Relaxed structures: Cu2ZnGeS4

In Cu2ZnGeS4, one Ge atom in 4 was replaced by V, Fe or Pb. All runs used one cell of 32 atoms, in which the atoms and the lattice relaxed.

V substituting for Ge in Cu2ZnGeS4 (I-42m), 1 in 4, spin-polarized, relaxed in r2SCAN:
{"group": "I-4m2", "cell": {"a": 7.481, "c": 21.175}, "sites": [["Cu", "16j", 0.2484, 0.2511, 0.6244], ["Ge", "2a", 0, 0, 0], ["Ge", "2c", 0, 0.5, 0.25], ["Ge", "2d", 0, 0.5, 0.75], ["S", "8i", 0, 0.2426, 0.0633], ["S", "8i", 0, 0.2428, 0.5626], ["S", "8i", 0, 0.2578, 0.8134], ["S", "8i", 0, 0.258, 0.3137], ["V", "2b", 0, 0, 0.5], ["Zn", "4e", 0, 0, 0.2503], ["Zn", "4f", 0, 0.5, 0.5019]]}

V substituting for Ge in Cu2ZnGeS4 (I-42m), 1 in 4, spin-polarized, relaxed in PBEsol:
{"group": "I-4m2", "cell": {"a": 7.44, "c": 20.945}, "sites": [["Cu", "16j", 0.2484, 0.2504, 0.6244], ["Ge", "2a", 0, 0, 0], ["Ge", "2c", 0, 0.5, 0.25], ["Ge", "2d", 0, 0.5, 0.75], ["S", "8i", 0, 0.2416, 0.5628], ["S", "8i", 0, 0.2447, 0.0642], ["S", "8i", 0, 0.2556, 0.3145], ["S", "8i", 0, 0.2566, 0.8148], ["V", "2b", 0, 0, 0.5], ["Zn", "4e", 0, 0, 0.2497], ["Zn", "4f", 0, 0.5, 0.5019]]}

Fe substituting for Ge in Cu2ZnGeS4 (I-42m), 1 in 4, spin-polarized, relaxed in r2SCAN:
{"group": "I-4m2", "cell": {"a": 7.457, "c": 21.277}, "sites": [["Cu", "16j", 0.2475, 0.2518, 0.8759], ["Fe", "2b", 0, 0, 0.5], ["Ge", "2a", 0, 0, 0], ["Ge", "2c", 0, 0.5, 0.25], ["Ge", "2d", 0, 0.5, 0.75], ["S", "8i", 0, 0.2429, 0.5637], ["S", "8i", 0, 0.2434, 0.063], ["S", "8i", 0, 0.2558, 0.8126], ["S", "8i", 0, 0.2592, 0.3145], ["Zn", "4e", 0, 0, 0.2519], ["Zn", "4f", 0, 0.5, 0.5037]]}

Fe substituting for Ge in Cu2ZnGeS4 (I-42m), 1 in 4, spin-polarized, relaxed in PBEsol:
{"group": "I-4m2", "cell": {"a": 7.418, "c": 20.987}, "sites": [["Cu", "16j", 0.2471, 0.2514, 0.6239], ["Fe", "2b", 0, 0, 0.5], ["Ge", "2a", 0, 0, 0], ["Ge", "2c", 0, 0.5, 0.25], ["Ge", "2d", 0, 0.5, 0.75], ["S", "8i", 0, 0.2398, 0.563], ["S", "8i", 0, 0.2455, 0.0638], ["S", "8i", 0, 0.2551, 0.8144], ["S", "8i", 0, 0.2563, 0.3153], ["Zn", "4e", 0, 0, 0.2508], ["Zn", "4f", 0, 0.5, 0.5037]]}

Pb substituting for Ge in Cu2ZnGeS4 (I-42m), 1 in 4, relaxed in r2SCAN:
{"group": "I-4m2", "cell": {"a": 7.535, "c": 21.446}, "sites": [["Cu", "16j", 0.2437, 0.2439, 0.1273], ["Ge", "2a", 0, 0, 0], ["Ge", "2c", 0, 0.5, 0.25], ["Ge", "2d", 0, 0.5, 0.75], ["Pb", "2b", 0, 0, 0.5], ["S", "8i", 0, 0.2429, 0.0625], ["S", "8i", 0, 0.2518, 0.8097], ["S", "8i", 0, 0.2626, 0.3148], ["S", "8i", 0, 0.2656, 0.5725], ["Zn", "4e", 0, 0, 0.2552], ["Zn", "4f", 0, 0.5, 0.5025]]}

Pb substituting for Ge in Cu2ZnGeS4 (I-42m), 1 in 4, relaxed in PBEsol:
{"group": "I-4m2", "cell": {"a": 7.499, "c": 21.241}, "sites": [["Cu", "16j", 0.2436, 0.2443, 0.1273], ["Ge", "2a", 0, 0, 0], ["Ge", "2c", 0, 0.5, 0.25], ["Ge", "2d", 0, 0.5, 0.75], ["Pb", "2b", 0, 0, 0.5], ["S", "8i", 0, 0.2445, 0.0637], ["S", "8i", 0, 0.2495, 0.8105], ["S", "8i", 0, 0.2608, 0.3159], ["S", "8i", 0, 0.2682, 0.5732], ["Zn", "4e", 0, 0, 0.2554], ["Zn", "4f", 0, 0.5, 0.5019]]}
